Tetragonal Ca4PbO5 from first principles

This crystal was derived from Sr4PbO5 (I4) by replacing Sr by Ca.

GPAW relaxed the cell in PBEsol, with GPAW's PBE PAW data sets, plane waves to 800 eV, Gaussian smearing of 0.02 eV. That geometry also served for the hybrid HSE06 (VASP). A copy was also relaxed with the machine-learned potential SevenNet-0 and r2SCAN (VASP).

Computing times, on virtual CPUs of a shared Intel Xeon server
Method | k-points | One run
PBEsol (GPAW) | 6×6×6 | 7 min on 2 CPUs
r2SCAN (VASP) | 6×6×6 | not given
HSE06 (VASP) | 3×3×3 | not given
SevenNet-0 | n/a | under 1 s on 1 CPU
One run is the wall time to compute the 10-atom cell from scratch, at fixed geometry with those k-points, plus any analysis of its bands, orbitals and charges, which differs between methods.

The relaxed crystal lies within 0.1 Å of the higher symmetry I4/m. In a test of crystals so near a higher symmetry, about one in twenty had stopped over 1 meV per atom short of its minimum. Spin-orbit coupling is left out of the properties listed below, though the crystal holds Pb.

Tetragonal, I4 (No. 79), with a = 7.692 Å, c = 4.874 Å
O 2a (0, 0, 0.006), 8c (0.391, 0.184, 0.003)
Ca 8c (0.103, 0.302, 0.003)
Pb 2a (0, 0, 0.503)

Ca has 6 O at 2.32 to 2.45 Å; Pb has 6 O at 2.42 to 2.57 Å.

Property | PBEsol | HSE06 | SevenNet-0 | r2SCAN
Band gap (eV) | 2.38 | 3.47 | n/a | 2.92
Formation energy (eV/atom) | −2.599 | n/a | −2.549 | −2.795
Volume per atom (Å³) | 14.42 | n/a | 15.07 | 14.71
Bulk modulus (GPa) | n/a | n/a | 87 | n/a
Harmonic-mean electron mass (m_e) | 0.885 | n/a | n/a | 0.966

In PBEsol the gap is indirect; the valence edge is mainly O p and Pb s; the conduction edge is mainly Ca d.

At 0 K, SevenNet-0 finds no imaginary vibration in a supercell of 80 atoms.